Computed properties of NiAgSnSb (Pmn21)

NiAgSnSb was built from CoAgAlSb (Pmn21; itself made from NiSi by substitution) by replacing Al by Ga, then replacing Ga by Sn, then replacing Co by Ni.

PBE: plane-wave DFT, gave the structure

Computing times, on virtual CPUs of a shared Intel Xeon (Granite Rapids) server
Method | k-points | One run
PBE | 11×4×7 | 2.2 min on 2 CPUs
r2SCAN | 11×4×7 | 2.9 min on 1 CPU
One run is the wall time to compute the 8-atom cell from scratch, at fixed geometry with those k-points, plus any analysis of its bands, orbitals and charges, which differs between methods.

The density of states is a broadened average over interpolated bands, and can be 20% or more from the value at the Fermi level itself. The properties listed below are for a state with no moment on Ni.

The crystal is orthorhombic (Pmn21). Its primitive cell in extended XYZ format, in Å:
8
Lattice="3.3263 0 0 0 8.5742 0 0 0 5.6073" pbc="T T T"
Sn 1.663 5.347 3.629
Sn 0 3.227 0.825
Ni 1.663 1.348 1.914
Ni 0 7.226 4.718
Ag 0 2.811 3.608
Ag 1.663 5.764 0.804
Sb 0 7.945 2.063
Sb 1.663 0.63 4.867

Property | PBE
Formation energy (eV/atom) | 0.010
Volume per atom (Å³) | 19.99
Density of states at E_F (states/eV per atom) | 0.53

It has no band gap in PBE. The machine-learned potential SevenNet-l3i5 has no result, as it relaxes the parent to another structure.